Computed properties of MgYScIn (F-43m)

MgYScIn was modelled from MgLaScIn (F-43m) by replacing La by Y.

How was it computed?
r2SCAN: meta-GGA DFT (our DFT code), gave the structure
HSE06: hybrid DFT (our DFT code), relaxed for itself

Computing times, on virtual CPUs of a shared AMD EPYC server
Method | k-points | One run
r2SCAN (our DFT code) | 8×8×8 | 30 s on 1 CPU
r2SCAN+rVV10 (VASP) | 8×8×8 | not given
HSE06 (our DFT code) | 7×7×7 | 53 s on 2 CPUs
One run is the wall time to compute the 4-atom cell from scratch, at fixed geometry with those k-points, plus any analysis of its bands, orbitals and charges, which differs between methods.

The plasma energy is the unscreened one, from the bands' slopes on the Fermi surface, which was sampled on a fine grid of its own, and not on the k-mesh. It is not the plasmon's energy, which is shifted by transitions between bands. Among metals that have been measured, Drude fits to optical data mostly come within 10% of such values for simple and noble metals. They are up to about 40% lower for transition metals and their compounds, and lower still for strongly correlated ones. The resistivity is only the part that phonons cause in a perfect, ordered crystal, by the Boltzmann equation with harmonic phonons and no thermal expansion. In tests, half of 74 compounds measured 1.1 to 2 times r2SCAN's value, or 1.2 to 2.1 times PBEsol's, in part from their defects. A quarter measured more, carbides often several times as much, and a few about a third less than was computed. HSE06 tends to make a metal's bands too wide and its moments too large, so a GGA is often nearer to measurement.

What does the calculation predict?
Formation energy (eV/atom): r2SCAN gives −0.389, HSE06 gives −0.381
Volume per atom (Å³): r2SCAN gives 24.44, HSE06 gives 24.38
Resistivity from phonons at 300 K (mean over directions), in μΩ cm: r2SCAN gives 31.0
Drude plasma energy (mean over directions), in eV: r2SCAN gives 2.83

It has no band gap in r2SCAN, and the states at the Fermi level are mainly Sc d and Y d. It has none in HSE06 either.

What is known of its stability?
At 0 K, r2SCAN finds no imaginary vibration in a supercell of 32 atoms.

Where are the atoms?
data_MgYScIn
_symmetry_space_group_name_H-M 'F-43m'
_symmetry_Int_Tables_number 216
_cell_length_a 7.312
_cell_length_b 7.312
_cell_length_c 7.312
_cell_angle_alpha 90
_cell_angle_beta 90
_cell_angle_gamma 90
loop_
_atom_site_label
_atom_site_fract_x
_atom_site_fract_y
_atom_site_fract_z
Mg1 0.25 0.25 0.25
Sc1 0 0 0.5
In1 0.25 0.25 0.75
Y1 0 0 0